TaNb5 (F-43m)

This crystal was derived from Nb (Im-3m) by relaxing it anew from a structure of space group Fd-3m, then replacing 16.7% of the Nb by Ta in an ordered pattern.

How was it computed?
We optimised the atoms and lattice with plane-wave r2SCAN in our DFT code, keeping the symmetry. For comparison we relaxed it with the hybrid HSE06 (our DFT code) and PBEsol (Quantum ESPRESSO).

Computing times, on virtual CPUs of a shared AMD EPYC server
Method | k-points | One run
r2SCAN (our DFT code) | 9×9×9 | 40 s on 1 CPU
r2SCAN (GPAW) | 9×9×9 | not given
PBEsol (Quantum ESPRESSO) | 9×9×9 | not given
OFR2 (VASP) | 9×9×9 | not given
r2SCAN+SOC (our DFT code) | 9×9×9 | 1.6 min on 1 CPU
HSE06 (our DFT code) | 7×7×7 | 67 s on 4 CPUs
HISS (our DFT code) | 7×7×7 | 67 s on 4 CPUs
RPA@r2SCAN (VASP) | n/a | not given
One run is the wall time to compute the 6-atom cell from scratch, at fixed geometry with those k-points, plus any analysis of its bands, orbitals and charges, which differs between methods. The RPA's time for a cell covers about twenty starts of its program, on the primitive cell and several k-meshes, which count as one run.

HSE06 tends to make a metal's bands too wide and its moments too large, so a GGA is often nearer to measurement. The density of states is a broadened average over interpolated bands, and can be 20% or more from the value at the Fermi level itself.

What does the calculation predict?
Property | Method and value
Formation energy (eV/atom) | r2SCAN gives 0.126, HSE06 gives 0.089, PBEsol gives 0.149
Volume per atom (Å³) | r2SCAN gives 18.63, HSE06 gives 18.44, PBEsol gives 18.15
Bulk modulus (GPa) | HSE06 gives 192
Density of states within 0.4 eV of E_F (states/eV per atom) | r2SCAN gives 0.95, HSE06 gives 0.77, PBEsol gives 0.97
Shear modulus (GPa) | HSE06 gives 53
Debye temperature from elasticity (K) | HSE06 gives 297

It has no band gap in r2SCAN, and the states at the Fermi level are mainly Nb d. It has none in HSE06 or HISS either.

What is known of its stability?
At 0 K, HSE06 finds no imaginary vibration at the zone centre. In r2SCAN it is unstable against its elements. The RPA's numerical error is about 5 meV per atom in a crystal with a clear gap and 15 in one without, or at times three times that, so it doesn't resolve smaller differences. Between two structures, the frozen 4f shell of Ta can add up to 5 meV per atom for each 1% by which their volumes differ. In RPA@r2SCAN (VASP), at the r2SCAN geometry, this crystal's formation energy from the elements is 0.137 eV/atom, and its energy of mixing from Nb and Ta in the Fd-3m structure is −8.2 meV/atom.

Where are the atoms?
data_TaNb5
_symmetry_space_group_name_H-M 'F-43m'
_symmetry_Int_Tables_number 216
_cell_length_a 7.646
_cell_length_b 7.646
_cell_length_c 7.646
_cell_angle_alpha 90
_cell_angle_beta 90
_cell_angle_gamma 90
loop_
_atom_site_label
_atom_site_fract_x
_atom_site_fract_y
_atom_site_fract_z
Ta1 0.25 0.25 0.25
Nb1 0 0 0.5
Nb2 0.125 0.125 0.875